Relaxed structures: K2NaCuF6

In K2NaCuF6, a fraction x of the K atoms was replaced by Rb. Every composition used one cell of 10 atoms with 2 of these sites, and the atoms and the lattice relaxed.

K2NaCuF6 (Fm-3m), spin-polarized, not the ground state, relaxed in PBEsol (GPAW):
{"group": "Fm-3m", "cell": {"a": 8.241}, "sites": [["Cu", "4b", 0, 0, 0.5], ["F", "24e", 0, 0, 0.2686], ["K", "8c", 0.25, 0.25, 0.25], ["Na", "4a", 0, 0, 0]]}

K2NaCuF6 (Fm-3m), spin-polarized, not the ground state, relaxed in vdW-DF2 (VASP):
{"group": "Fm-3m", "cell": {"a": 8.37}, "sites": [["Cu", "4b", 0, 0, 0.5], ["F", "24e", 0, 0, 0.2667], ["K", "8c", 0.25, 0.25, 0.25], ["Na", "4a", 0, 0, 0]]}

K2NaCuF6 (Fm-3m), spin-polarized, not the ground state, relaxed in LDA+U (SIESTA):
{"group": "Fm-3m", "cell": {"a": 7.993}, "sites": [["Cu", "4b", 0, 0, 0.5], ["F", "24e", 0, 0, 0.2656], ["K", "8c", 0.25, 0.25, 0.25], ["Na", "4a", 0, 0, 0]]}

RbKNaCuF6 (F-43m), spin-polarized, relaxed in vdW-DF2 (VASP):
{"group": "F-43m", "cell": {"a": 8.462}, "sites": [["Cu", "4b", 0, 0, 0.5], ["F", "24f", 0, 0, 0.2681], ["K", "4c", 0.25, 0.25, 0.25], ["Na", "4a", 0, 0, 0], ["Rb", "4d", 0.25, 0.25, 0.75]]}

RbKNaCuF6 (F-43m), spin-polarized, relaxed in LDA+U (SIESTA):
{"group": "F-43m", "cell": {"a": 8.066}, "sites": [["Cu", "4b", 0, 0, 0.5], ["F", "24f", 0, 0, 0.2668], ["K", "4c", 0.25, 0.25, 0.25], ["Na", "4a", 0, 0, 0], ["Rb", "4d", 0.25, 0.25, 0.75]]}

Rb2NaCuF6 (Fm-3m), spin-polarized, relaxed in PBEsol (GPAW):
{"group": "Fm-3m", "cell": {"a": 8.388}, "sites": [["Cu", "4b", 0, 0, 0.5], ["F", "24e", 0, 0, 0.2711], ["Na", "4a", 0, 0, 0], ["Rb", "8c", 0.25, 0.25, 0.25]]}
